Relaxed structures: CaS

In CaS, a fraction x of the S atoms was replaced by Se. Every composition used one cell of 8 atoms with 4 of these sites, and the atoms and the lattice relaxed.

Ca4SeS3 (Pm-3m), relaxed in PBEsol (VASP):
{"group": "Pm-3m", "cell": {"a": 5.701}, "sites": [["Ca", "1a", 0, 0, 0], ["Ca", "3c", 0, 0.5, 0.5], ["S", "3d", 0, 0, 0.5], ["Se", "1b", 0.5, 0.5, 0.5]]}

Ca4SeS3 (Pm-3m), relaxed in PBE (CP2K):
{"group": "Pm-3m", "cell": {"a": 5.798}, "sites": [["Ca", "1a", 0, 0, 0], ["Ca", "3c", 0, 0.5, 0.5], ["S", "3d", 0, 0, 0.5], ["Se", "1b", 0.5, 0.5, 0.5]]}

Ca2SeS (P4/mmm), relaxed in PBEsol (VASP):
{"group": "P4/mmm", "cell": {"a": 4.074, "c": 5.761}, "sites": [["Ca", "1a", 0, 0, 0], ["Ca", "1d", 0.5, 0.5, 0.5], ["S", "1c", 0.5, 0.5, 0], ["Se", "1b", 0, 0, 0.5]]}

Ca2SeS (P4/mmm), relaxed in LDA (Quantum ESPRESSO):
{"group": "P4/mmm", "cell": {"a": 4.017, "c": 5.682}, "sites": [["Ca", "1a", 0, 0, 0], ["Ca", "1d", 0.5, 0.5, 0.5], ["S", "1c", 0.5, 0.5, 0], ["Se", "1b", 0, 0, 0.5]]}

Ca2SeS (P4/mmm), relaxed in PBE (CP2K):
{"group": "P4/mmm", "cell": {"a": 4.145, "c": 5.861}, "sites": [["Ca", "1a", 0, 0, 0], ["Ca", "1d", 0.5, 0.5, 0.5], ["S", "1c", 0.5, 0.5, 0], ["Se", "1b", 0, 0, 0.5]]}

Ca4Se3S (Pm-3m), relaxed in PBEsol (VASP):
{"group": "Pm-3m", "cell": {"a": 5.82}, "sites": [["Ca", "1b", 0.5, 0.5, 0.5], ["Ca", "3d", 0, 0, 0.5], ["S", "1a", 0, 0, 0], ["Se", "3c", 0, 0.5, 0.5]]}

Ca4Se3S (Pm-3m), relaxed in PBE (CP2K):
{"group": "Pm-3m", "cell": {"a": 5.922}, "sites": [["Ca", "1b", 0.5, 0.5, 0.5], ["Ca", "3d", 0, 0, 0.5], ["S", "1a", 0, 0, 0], ["Se", "3c", 0, 0.5, 0.5]]}
